Crystal record: RhNbO4 (P2/c)

The starting structure is a calculated one from the Alexandria database (agm002229265).

HSE06: hybrid DFT, gave the structure
r2SCAN: meta-GGA DFT, relaxed for itself
MACE-MPA-0: machine-learned potential, relaxed for itself

Computing times, on virtual CPUs of a shared AMD EPYC server
Method | k-points | One run
HSE06 | 5×4×5 | 68 s on 2 CPUs
r2SCAN | 5×4×5 | 40 s on 1 CPU
r2SCAN+D3(BJ) | 5×4×5 | 22 s on 1 CPU
HISS | 4×3×4 | 72 s on 1 CPU
MACE-MPA-0 | n/a | under 1 s on 1 CPU
One run is the wall time to compute the 12-atom cell from scratch, at fixed geometry with those k-points, plus any analysis of its bands, orbitals and charges, which differs between methods. Semilocal runs correct the energies, forces and stresses of HISS for a coarse k-mesh, and a single run's time leaves them out.

The crystal is monoclinic (P2/c). Its primitive cell in fractional coordinates:
a, b, c = 4.55, 5.653, 5.076 Å; α, β, γ = 90°, 90.84°, 90°
O 0.233 0.1173 0.4161
O 0.767 0.8827 0.5839
O 0.767 0.1173 0.0839
O 0.233 0.8827 0.9161
O 0.2753 0.3888 0.9239
O 0.7247 0.6112 0.0761
O 0.7247 0.3888 0.5761
O 0.2753 0.6112 0.4239
Nb 0.5 0.6696 0.75
Nb 0.5 0.3304 0.25
Rh 0 0.1448 0.75
Rh 0 0.8552 0.25

Band gap (eV): HSE06 gives 2.00, r2SCAN gives 0.76
Formation energy (eV/atom): HSE06 gives −1.971, r2SCAN gives −2.051, MACE-MPA-0 gives −1.887
Volume per atom (Å³): HSE06 gives 10.88, r2SCAN gives 11.01, MACE-MPA-0 gives 11.61
Harmonic-mean electron mass (m_e): r2SCAN gives 0.758
Harmonic-mean hole mass (m_e): r2SCAN gives 1.53

In HSE06 the gap is indirect. The hybrid HISS in a DFT program disagrees on the band gap, giving 2.90 eV.

A sample of this composition has been made, with a cell that fits P42/mnm (quoted by Hiroi, 2015).

At 0 K, PBEsol in a DFT program finds no imaginary vibration at the zone centre, though MACE-MPA-0 finds almost no stiffness against one strain.